Computed properties of Na3Ba3As2Bi (P-62m)

The starting structure is a calculated one from the Open Quantum Materials Database.

How was it computed?
Structure relaxed by HSE06 in the program VASP. Also run on that structure: G0W0@HSE06 (VASP) and LDA+SOC (VASP). Relaxed separately: r2SCAN (VASP).

Computing times, on virtual CPUs of a shared Intel Xeon server
Method | k-points | One run
HSE06 (VASP) | 2×2×3 | not given
r2SCAN (VASP) | 4×4×5 | not given
LDA+SOC (VASP) | 4×4×5 | not given
SCAN (GPAW) | 4×4×5 | 3.9 min on 2 CPUs
DD-r2SCANH (VASP) | 2×2×3 | not given
G0W0@HSE06 (VASP) | 2×2×3 | not given
evGW0@r2SCAN (VASP) | 2×2×3 | not given
One run is the wall time to compute the 9-atom cell from scratch, at fixed geometry with those k-points, plus any analysis of its bands, orbitals and charges, which differs between methods. One run of DD-r2SCANH (VASP) leaves out the run for its permittivity. Semilocal runs correct the energies, forces and stresses of HSE06 (VASP) for a coarse k-mesh, and a single run's time leaves them out.

The G0W0@HSE06 gap is rough, as its basis and k-mesh aren't fully converged. The HSE06 k-mesh is coarse, which can put its gap about 0.05 eV off.

What does the calculation predict?
Band gap (eV): HSE06 gives 1.28, G0W0@HSE06 gives 1.65, r2SCAN gives 1.20, LDA+SOC gives 0.39
Formation energy (eV/atom): HSE06 gives −0.968, r2SCAN gives −1.040
Volume per atom (Å³): HSE06 gives 32.17, r2SCAN gives 32.20
Harmonic-mean electron mass (m_e): HSE06 gives 0.129, r2SCAN gives 0.212
Harmonic-mean hole mass (m_e): HSE06 gives 0.30, r2SCAN gives 0.31

In HSE06 the gap is direct; the valence edge is mainly Bi p and As p. The self-consistent evGW0@r2SCAN in the program VASP gives a band gap of 1.59 eV.

What is known of its stability?
At 0 K, PBEsol in the program GPAW finds no imaginary vibration at the zone centre.

Where are the atoms?
data_Na3Ba3As2Bi
_symmetry_space_group_name_H-M 'P-62m'
_symmetry_Int_Tables_number 189
_cell_length_a 8.269
_cell_length_b 8.269
_cell_length_c 4.889
_cell_angle_alpha 90
_cell_angle_beta 90
_cell_angle_gamma 120
loop_
_atom_site_label
_atom_site_fract_x
_atom_site_fract_y
_atom_site_fract_z
Na1 0 0.2512 0
As1 0.3333 0.6667 0
Ba1 0 0.5694 0.5
Bi1 0 0 0.5